Trigonal Cd6TeS5 from first principles

This crystal was derived from ZnTe (P63mc) by replacing 83.3% of the Te by S in an ordered pattern, then replacing Zn by Cd.

The geometry is from PBEsol (VASP, 450 eV cutoff) under symmetry constraints. Single-point runs followed with the hybrid HSE06 (VASP). Values from the machine-learned potential PET-OMat-S+D3(BJ) follow a separate relaxation.

Computing times, on virtual CPUs of a shared Intel Xeon server
Method | k-points | One run
PBEsol (VASP) | 4×5×5 | 2.5 min on 1 CPU
r2SCAN (VASP) | 4×5×5 | 2.3 min on 8 CPUs
PBE0 (VASP) | 2×3×3 | 3.5 min on 8 CPUs
HSE06 (VASP) | 3×3×3 | 4.8 min on 16 CPUs
PET-OMat-S+D3(BJ) | n/a | under 1 s on 1 CPU
One run is the wall time to compute the 12-atom cell from scratch, at fixed geometry with those k-points, plus any analysis of its bands, orbitals and charges, which differs between methods. Semilocal runs correct the energies, forces and stresses of HSE06 (VASP) for a coarse k-mesh, and a single run's time leaves them out.

Spin-orbit coupling is left out of the properties listed below, though the crystal holds Te. The formation energy's elemental references include the S8 molecule. The HSE06 k-mesh is coarse, which can put its gap about 0.1 eV off.

Property | Method and value
Band gap (eV) | PBEsol gives 0.88, HSE06 gives 1.98
Formation energy (eV/atom) | PBEsol gives −0.567, PET-OMat-S+D3(BJ) gives −0.618
Volume per atom (Å³) | PBEsol gives 26.19, PET-OMat-S+D3(BJ) gives 26.61
Bulk modulus (GPa) | PBEsol gives 57, PET-OMat-S+D3(BJ) gives 54
Harmonic-mean electron mass (m_e) | PBEsol gives 0.103, HSE06 gives 0.158

In PBEsol the gap is direct; the valence edge is mainly S p and Te p; the conduction edge is mainly Cd s and S s. PBE0 typically makes a semiconductor's gap 0.5 eV too wide. The hybrid PBE0 in the program VASP disagrees on the band gap, giving 2.58 eV.

At 0 K, PBEsol finds no imaginary vibration at the zone centre.

data_Cd6TeS5
_symmetry_space_group_name_H-M 'P31m'
_symmetry_Int_Tables_number 157
_cell_length_a 7.278
_cell_length_b 7.278
_cell_length_c 6.851
_cell_angle_alpha 90
_cell_angle_beta 90
_cell_angle_gamma 120
loop_
_atom_site_label
_atom_site_fract_x
_atom_site_fract_y
_atom_site_fract_z
Cd1 0 0.3592 0.9864
Cd2 0.3333 0.6667 0.4913
Cd3 0 0 0.5311
S1 0 0.3413 0.6176
S2 0.3333 0.6667 0.1208
Te1 0 0 0.1225